Relaxed structures: SiSn

In SiSn, every Sn atom was replaced by C or Ge. Each began in the structure of SiSn, and the atoms and the lattice relaxed within its symmetry.

SiC (Imm2), relaxed in PBEsol (VASP):
{"group": "Imm2", "cell": {"a": 3.019, "b": 3.093, "c": 22.618}, "sites": [["C", "2a", 0, 0, 0.3635], ["C", "2b", 0, 0.5, 0.0961], ["C", "2b", 0, 0.5, 0.499], ["C", "2b", 0, 0.5, 0.6929], ["C", "2b", 0, 0.5, 0.9023], ["Si", "2a", 0, 0, 0.1436], ["Si", "2a", 0, 0, 0.5471], ["Si", "2a", 0, 0, 0.7393], ["Si", "2a", 0, 0, 0.9508], ["Si", "2b", 0, 0.5, 0.3154]]}

SiGe (Imm2), relaxed in PBEsol (VASP):
{"group": "Imm2", "cell": {"a": 3.923, "b": 3.925, "c": 27.629}, "sites": [["Ge", "2a", 0, 0, 0.3483], ["Ge", "2b", 0, 0.5, 0.1004], ["Ge", "2b", 0, 0.5, 0.5004], ["Ge", "2b", 0, 0.5, 0.7003], ["Ge", "2b", 0, 0.5, 0.9007], ["Si", "2a", 0, 0, 0.1503], ["Si", "2a", 0, 0, 0.5504], ["Si", "2a", 0, 0, 0.7505], ["Si", "2a", 0, 0, 0.9504], ["Si", "2b", 0, 0.5, 0.2984]]}

SiGe (Imm2), held on the lattice of SiSn, relaxed in PBEsol (VASP):
{"group": "Imm2", "cell": {"a": 4.218, "b": 4.248, "c": 29.959}, "sites": [["Ge", "2a", 0, 0, 0.3481], ["Ge", "2b", 0, 0.5, 0.1005], ["Ge", "2b", 0, 0.5, 0.5005], ["Ge", "2b", 0, 0.5, 0.7004], ["Ge", "2b", 0, 0.5, 0.9007], ["Si", "2a", 0, 0, 0.1504], ["Si", "2a", 0, 0, 0.5504], ["Si", "2a", 0, 0, 0.7504], ["Si", "2a", 0, 0, 0.9504], ["Si", "2b", 0, 0.5, 0.2982]]}
